Relaxed structures: GeBi2Sb2Te7

One point defect at a time was put into GeBi2Sb2Te7: Bi-on-Sb antisite; Sb-on-Bi antisite. The perfect cell has 36 atoms. Its lattice was held, and the atoms relaxed.

GeBi2Sb2Te7 (P-3m1), relaxed in rev-vdW-DF2 (Quantum ESPRESSO):
{"group": "P-3m1", "cell": {"a": 4.348, "c": 23.768}, "sites": [["Bi", "2d", "1/3", "2/3", 0.5875], ["Ge", "1a", 0, 0, 0], ["Sb", "2d", "1/3", "2/3", 0.8458], ["Te", "1b", 0, 0, 0.5], ["Te", "2c", 0, 0, 0.2261], ["Te", "2d", "1/3", "2/3", 0.0702], ["Te", "2d", "1/3", "2/3", 0.3374]]}

A neutral Bi-on-Sb antisite in GeBi2Sb2Te7 (P-3m1), 36-atom cell, relaxed in rev-vdW-DF2 (Quantum ESPRESSO):
{"group": "P31m", "cell": {"a": 7.53, "c": 23.768}, "sites": [["Bi", "1a", 0, 0, 0.5862], ["Bi", "1a", 0, 0, 0.8461], ["Bi", "2b", "1/3", "2/3", 0.5871], ["Bi", "3c", 0, 0.3332, 0.4123], ["Ge", "3c", 0, 0.6698, 0.0009], ["Sb", "2b", "1/3", "2/3", 0.8454], ["Sb", "3c", 0, 0.3344, 0.1547], ["Te", "1a", 0, 0, 0.071], ["Te", "1a", 0, 0, 0.3371], ["Te", "2b", "1/3", "2/3", 0.0708], ["Te", "2b", "1/3", "2/3", 0.3372], ["Te", "3c", 0, 0.331, 0.6618], ["Te", "3c", 0, 0.335, 0.9309], ["Te", "3c", 0, 0.6582, 0.7729], ["Te", "3c", 0, 0.6658, 0.4995], ["Te", "3c", 0, 0.6665, 0.2265]]}

A neutral Sb-on-Bi antisite in GeBi2Sb2Te7 (P-3m1), 36-atom cell, relaxed in rev-vdW-DF2 (Quantum ESPRESSO):
{"group": "P31m", "cell": {"a": 7.53, "c": 23.768}, "sites": [["Bi", "2b", "1/3", "2/3", 0.4133], ["Bi", "3c", 0, 0.6649, 0.5865], ["Ge", "3c", 0, 0.3327, 0.0001], ["Sb", "1a", 0, 0, 0.1548], ["Sb", "1a", 0, 0, 0.4116], ["Sb", "2b", "1/3", "2/3", 0.1546], ["Sb", "3c", 0, 0.6663, 0.8457], ["Te", "1a", 0, 0, 0.6614], ["Te", "1a", 0, 0, 0.9299], ["Te", "2b", "1/3", "2/3", 0.662], ["Te", "2b", "1/3", "2/3", 0.9298], ["Te", "3c", 0, 0.3309, 0.499], ["Te", "3c", 0, 0.3333, 0.7738], ["Te", "3c", 0, 0.3354, 0.2266], ["Te", "3c", 0, 0.6675, 0.0706], ["Te", "3c", 0, 0.6741, 0.3386]]}
